Orthorhombic RbMgVF6 from first principles

The starting structure is that of CsZnNiF6 (Imma), with Ni replaced by V, Zn replaced by Mg, and Cs replaced by Rb.

VASP relaxed the atoms and the lattice in PBE+U, with PBE PAW potentials (F, Mg, V_pv, Rb_sv), a 520 eV cutoff, Gaussian smearing of 0.05 eV, U = 3.25 eV on V d and 4×4×4 k-points along the computed cell's own vectors. r2SCAN was run once at that geometry, with no U, from the same starting spins. The spins are collinear and spin–orbit coupling is left out, so no moment has an orbital part. An atom's moment is the part within a sphere round it, so the atoms' moments needn't add up to the cell's. In a test, such moments on V to Ni lay typically 0.2 to 0.4 μB from measured ordered moments. In a test, a search of spin orders like the one below ended with antiparallel spins for three in four known antiferromagnets, and with parallel ones for seven in eight ferromagnets.

Computing times, on virtual CPUs of a shared Intel Xeon server
Method | k-points | Work | Runs | Total CPU time
PBE+U (VASP) | 4×4×4 | 1 cell of 18 atoms, relaxed | 3 | 2.5 h
r2SCAN (VASP) | 4×4×4 | 1 cell of 18 atoms, fixed geometry | 1 | 2.1 h
A total includes any relaxation, mostly from another method's geometry, and further runs for band edges, spin states, other properties or references, whose cells and meshes can differ.

The PBE+U formation energy is against the pure elements, each relaxed by the same method but with no U on V. It includes the fitted corrections of Wang et al. (2021) that the Materials Project uses: −0.462 eV for each F and −1.700 eV for each V. In a test on known compounds, such values lay typically 0.05 eV per atom from measured enthalpies, and over 0.18 in one case of ten. It doesn't show whether the crystal is stable against other compounds.

Property | Method and value
Net spin moment of the 18-atom cell | PBE+U gives 4.00 μB, r2SCAN gives 4.00 μB
Formation energy | PBE+U gives −3.447 eV/atom
Volume | PBE+U gives 15.95 Å³ per atom

In PBE+U the state given has parallel spins, and a gap at the computed k-points. Its spins started with sizes of 3 μB on V. The crystal was first relaxed from a start with parallel spins, and one other pattern of signs was then tried at that geometry. The first state is the one given. The other had antiparallel spins that cancel, and lay within 1 meV per atom of V of it, above or below. So small a difference leaves the true order open. The relaxation kept the symmetry of the atoms and their starting spins. Any distortions of under 0.02 Å were then averaged out.

The crystal is orthorhombic, Imma (No. 74), with a = 7.299 Å, b = 7.524 Å, c = 10.455 Å. These and the sites are of the conventional cell, and the computed one has 18 atoms.

Element | Site | Position | Spin moment in PBE+U (μB) | Spin moment in r2SCAN (μB)
F | 4e | 0, 3/4, 0.0713 | 0.01 | 0.03
F | 4e | 0, 1/4, 0.3181 | 0.00 | 0.00
F | 16j | 0.1929, 0.0557, 0.1226 | 0.00 | 0.00
Mg | 4c | 1/4, 1/4, 1/4 | 0.00 | 0.00
V | 4a | 0, 0, 0 | 1.90 | 1.86
Rb | 4e | 0, 1/4, 0.6035 | 0.00 | 0.00